Relaxed structures: Pb2SeTe

Films of Pb2SeTe with (100) faces were cut to different thicknesses. Each has the bulk's composition, and bare surfaces. Indices refer to the conventional cell of the ordered crystal (C2/m). On the cubic axes of the simpler crystal in which Se and Te aren't told apart, (100) is of the type {111}. The in-plane lattice was held at the bulk's, and all atoms relaxed.

Pb2SeTe (C2/m), relaxed in PBEsol (Quantum ESPRESSO):
{"group": "C2/m", "cell": {"a": 14.713, "b": 4.431, "c": 7.65, "beta": 99.88}, "sites": [["Pb", "2b", 0, 0.5, 0], ["Pb", "2c", 0, 0, 0.5], ["Pb", "4i", 0.2441, 0.5, 0.771], ["Se", "4i", 0.1184, 0, 0.8732], ["Te", "4i", 0.132, 0.5, 0.3767]]}

The (100) surface of Pb2SeTe (C2/m), 7.2 Å film, relaxed in PBEsol (Quantum ESPRESSO):
8
Lattice="4.4306 0 0 0 7.6505 0 0 0 20.0718" pbc="T T F"
Pb 0 6.425 6.936
Te 0 3.771 8.107
Se 2.215 7.644 8.319
Pb 0 1.26 10.036
Pb 2.215 5.085 10.036
Se 2.215 2.527 11.753
Te 0 6.4 11.965
Pb 0 3.746 13.135

The (100) surface of Pb2SeTe (C2/m), 14.5 Å film, relaxed in PBEsol (Quantum ESPRESSO):
16
Lattice="4.4306 0 0 0 7.6505 0 0 0 27.3139" pbc="T T F"
Pb 0 6.56 6.933
Te 0 3.78 7.973
Se 2.215 7.589 8.397
Pb 2.215 4.931 9.853
Pb 0 1.393 10.204
Se 2.215 2.525 11.794
Te 0 6.353 11.86
Pb 2.215 0.024 13.616
Pb 0 3.757 13.698
Se 0 1.256 15.52
Te 2.215 5.078 15.454
Pb 2.215 2.387 17.11
Pb 0 6.5 17.461
Se 0 3.842 18.917
Te 2.215 0 19.341
Pb 2.215 4.871 20.381

The (100) surface of Pb2SeTe (C2/m), 21.7 Å film, relaxed in PBEsol (Quantum ESPRESSO):
24
Lattice="4.4306 0 0 0 7.6505 0 0 0 34.5561" pbc="T T F"
Pb 0 6.531 6.928
Te 0 3.79 8.01
Se 2.215 7.595 8.383
Pb 2.215 4.964 9.893
Pb 0 1.327 10.183
Se 2.215 2.516 11.779
Te 0 6.359 11.902
Pb 0 3.653 13.622
Pb 2.215 0.094 13.692
Te 2.215 5.068 15.375
Se 0 1.251 15.558
Pb 2.215 2.52 17.278
Pb 0 6.346 17.278
Se 0 3.789 18.998
Te 2.215 7.623 19.181
Pb 0 1.388 20.934
Pb 2.215 4.947 20.864
Te 0 6.332 22.654
Se 2.215 2.524 22.777
Pb 0 3.714 24.373
Pb 2.215 0.077 24.663
Se 2.215 5.096 26.173
Te 0 1.251 26.546
Pb 0 6.16 27.628
